Tetragonal Li2CdI4 from first principles

Li2CdI4 was derived from Ag2CdI4 (I-42m) by replacing Ag by Li.

Structure relaxed by HSE06 in our DFT code. Relaxed separately: r2SCAN (our DFT code), the hybrid B3LYP+SOC (our DFT code) and LDA+SOC (our DFT code).

Computing times, on virtual CPUs of a shared AMD EPYC server
Method | k-points | One run
HSE06 (our DFT code) | 5×5×5 | 80 s on 4 CPUs
r2SCAN (our DFT code) | 5×5×5 | 66 s on 1 CPU
LDA+SOC (our DFT code) | 5×5×5 | 62 s on 1 CPU
r2SCAN+rVV10 (our DFT code) | 5×5×5 | 30 s on 1 CPU
B3LYP+SOC (our DFT code) | 3×3×3 | 3.5 min on 4 CPUs
One run is the wall time to compute the 7-atom cell from scratch, at fixed geometry with those k-points, plus any analysis of its bands, orbitals and charges, which differs between methods. Semilocal runs correct the energies, forces and stresses of B3LYP+SOC (our DFT code) for a coarse k-mesh, and a single run's time leaves them out.

The formation energy's elemental references include the I2 molecule. B3LYP is a global hybrid with parameters that were fitted to molecules. A review of the runs doubts the highest phonon at Γ from BEEF-vdW (VASP), as the result may have an error that comes from the set-up or the analysis.

{"space_group": "I-42m (No. 121)", "abc_angstrom": [6.518, 6.518, 12.594], "angles": [90, 90, 90], "sites": [["Li", "4d", 0, 0.5, 0.25], ["Cd", "2a", 0, 0, 0], ["I", "8i", 0.2515, 0.2515, 0.1267]]}

Li has 4 I at 2.78 Å; Cd has 4 I at 2.81 Å.

Property | Method and value
Band gap (eV) | HSE06 gives 4.10, r2SCAN gives 3.51, B3LYP+SOC gives 3.96
Formation energy (eV/atom) | HSE06 gives −1.169, r2SCAN gives −1.239, LDA+SOC gives −1.209
Volume per atom (Å³) | HSE06 gives 38.22, r2SCAN gives 37.51, B3LYP+SOC gives 41.01, LDA+SOC gives 33.02
Bulk modulus (GPa) | B3LYP+SOC gives 8
Harmonic-mean electron mass (m_e) | r2SCAN gives 0.450
Harmonic-mean hole mass (m_e) | r2SCAN gives 0.98
Shear modulus (GPa) | B3LYP+SOC gives 5
Debye temperature from elasticity (K) | B3LYP+SOC gives 107
Highest TO phonon at Γ (cm⁻¹) | HSE06 gives 279, r2SCAN gives 288, B3LYP+SOC gives 254, LDA+SOC gives 325

In HSE06 the gap is direct.

At 0 K, HSE06 finds no imaginary vibration at the zone centre, though BEEF-vdW in the program VASP finds it unstable, with imaginary vibration at the zone centre (down to 40i cm⁻¹).